KFeVO4 (Cmcm)

The starting structure is that of NaFePO4 (Cmcm), with P replaced by V, and Na replaced by K.

Method
VASP relaxed the atoms and the lattice in PBE+U, with PBE PAW potentials (O, K_sv, V_pv, Fe_pv), a 520 eV cutoff, Gaussian smearing of 0.05 eV, U = 3.25 eV on V d, U = 5.3 eV on Fe d and 4×3×3 k-points along the computed cell's own vectors. r2SCAN was run once at that geometry, with no U, from the same starting spins. The spins are collinear and spin–orbit coupling is left out, so no moment has an orbital part. An atom's moment is the part within a sphere round it, so the atoms' moments needn't add up to the cell's. In a test, such moments on V to Ni lay typically 0.2 to 0.4 μB from measured ordered moments. In a test, a search of spin orders like the one below ended with antiparallel spins for three in four known antiferromagnets, and with parallel ones for seven in eight ferromagnets.

Computing times, on virtual CPUs of a shared Intel Xeon server
Method | k-points | Work | Runs | Total CPU time
PBE+U (VASP) | 4×3×3 | 1 cell of 28 atoms, relaxed | 8 | 6 h
r2SCAN (VASP) | 4×3×3 | 1 cell of 28 atoms, fixed geometry | 1 | 68 min
A total includes any relaxation, mostly from another method's geometry, and further runs for band edges, spin states, other properties or references, whose cells and meshes can differ.

A machine-learned potential finds that the relaxed structure, once disturbed, distorts and gains about 24 meV per atom or more. The PBE+U formation energy is against the pure elements, each relaxed by the same method but with no U on V or Fe. It includes the fitted corrections of Wang et al. (2021) that the Materials Project uses: −0.687 eV for each O, −1.700 eV for each V and −2.256 eV for each Fe. In a test on known compounds, such values lay typically 0.05 eV per atom from measured enthalpies, and over 0.18 in one case of ten. It doesn't show whether the crystal is stable against other compounds.

Structure
The crystal is orthorhombic (Cmcm). Its 28-atom cell in fractional coordinates:
a, b, c = 5.831, 7.423, 9.316 Å; α, β, γ = 90°, 90°, 90°
O 0.7539 0.75 0.9336
O 0.7539 0.25 0.0664
O 0.2461 0.75 0.9336
O 0.2461 0.25 0.0664
O 0.5 0.9319 0.2068
O 0.5 0.5681 0.2068
O 0.5 0.4319 0.7932
O 0.5 0.0681 0.7932
O 0.2539 0.75 0.4336
O 0.2539 0.25 0.5664
O 0.7461 0.75 0.4336
O 0.7461 0.25 0.5664
O 0 0.9319 0.7068
O 0 0.5681 0.7068
O 0 0.4319 0.2932
O 0 0.0681 0.2932
K 0.5 0.25 0.3237
K 0.5 0.75 0.6763
K 0 0.25 0.8237
K 0 0.75 0.1763
V 0.5 0.75 0.324
V 0.5 0.25 0.676
V 0 0.75 0.824
V 0 0.25 0.176
Fe 0.5 0 0
Fe 0.5 0.5 0
Fe 0 0 0.5
Fe 0 0.5 0.5

Spin moments in μB, in the same order of atoms:
PBE+U: 0.00 0.00 0.00 0.00 0.00 0.00 0.00 0.00 0.00 0.00 0.00 0.00 0.00 0.00 0.00 0.00 0.00 0.00 0.00 0.00 0.00 0.00 0.00 0.00 3.74 −3.74 −3.74 3.74
r2SCAN: 0.00 0.00 0.00 0.00 0.02 −0.02 −0.02 0.02 0.00 0.00 0.00 0.00 −0.02 0.02 0.02 −0.02 0.00 0.00 0.00 0.00 0.00 0.00 0.00 0.00 3.62 −3.62 −3.62 3.62

Results
Net spin moment of the 28-atom cell: PBE+U gives 0.00 μB, r2SCAN gives 0.00 μB
Formation energy: PBE+U gives −2.120 eV/atom
Volume: PBE+U gives 14.40 Å³ per atom

In PBE+U the state given has antiparallel spins that cancel, and a gap at the computed k-points. Its spins started with sizes of 5 μB on Fe. The cell was doubled to hold this order. The crystal was first relaxed from a start with parallel spins, and two other patterns of signs were then tried at that geometry. The lower lay 3 meV per atom of Fe below the first state, so it was relaxed in its turn and is the one given. The first had parallel spins, with a net moment of 16.00 μB for this cell. So small a difference leaves the true order open. The relaxation kept the symmetry of the atoms and their starting spins. Any distortions of under 0.02 Å were then averaged out.